Relaxed structures: HfZrTiGeO8

One point defect at a time was put into HfZrTiGeO8: O vacancy (next to 1 Ge); Ti interstitial; F interstitial. The perfect cell has 24 atoms. Its lattice was held, and the atoms relaxed.

A neutral O vacancy (next to 1 Ge) in HfZrTiGeO8 (I-4), 24-atom cell, relaxed in PBEsol (VASP):
23
Lattice="-2.4496 2.4496 -5.2072 2.4496 -2.4496 -5.2072 -4.8993 -4.8993 0" pbc="T T T"
O -3.321 -3.799 -9.553
O -1.564 -1.111 -9.54
Ge -0.006 -2.427 -7.808
Ge -4.688 -2.629 -7.646
O -1.255 -1.56 -6.889
O -3.571 -5.695 -6.149
O -1.492 -4.006 -6.116
O -3.54 -0.919 -6.062
O -1.407 0.878 -6.067
Ti -0.035 -4.874 -5.261
Hf -2.478 -7.29 -5.213
Ti -0.028 0.018 -5.193
Hf -2.377 -2.408 -5.129
O -4.026 -3.454 -4.459
O -0.881 -1.343 -4.273
O -3.354 -6.149 -3.538
O -1.566 -3.635 -3.477
O -3.322 -1.256 -3.471
O -1.539 1.234 -3.526
Zr -4.819 -2.538 -2.656
Zr -0.003 -2.446 -2.608
O -3.713 -4.047 -1.768
O -1.254 -0.893 -1.661

A neutral F interstitial in HfZrTiGeO8 (I-4), 24-atom cell, spin-polarized, relaxed in PBEsol (VASP):
25
Lattice="-2.4496 2.4496 -5.2072 2.4496 -2.4496 -5.2072 -4.8993 -4.8993 0" pbc="T T T"
Hf 0 0 -10.397
O -3.346 -3.814 -9.52
O -1.553 -1.086 -9.52
F 0 0 -8.12
Zr -2.54 -4.89 -7.776
Zr -2.359 -0.01 -7.776
O -3.629 -3.261 -6.875
O -1.27 -1.638 -6.875
O -3.552 -5.828 -6.066
O -1.41 -4.023 -6.055
O -3.49 -0.876 -6.055
O -1.347 0.929 -6.066
Hf -2.45 -2.45 -5.176
Ti 0 0 -5.109
O -4.044 -3.442 -4.329
O -0.855 -1.457 -4.329
O -3.614 -5.707 -3.526
O -1.537 -3.612 -3.463
O -3.362 -1.288 -3.463
O -1.286 0.808 -3.526
Ge -2.439 -4.793 -2.52
Ge -2.461 -0.106 -2.52
O -3.659 -3.899 -1.603
O -1.24 -1 -1.603
Ti -2.45 -2.45 -0.024
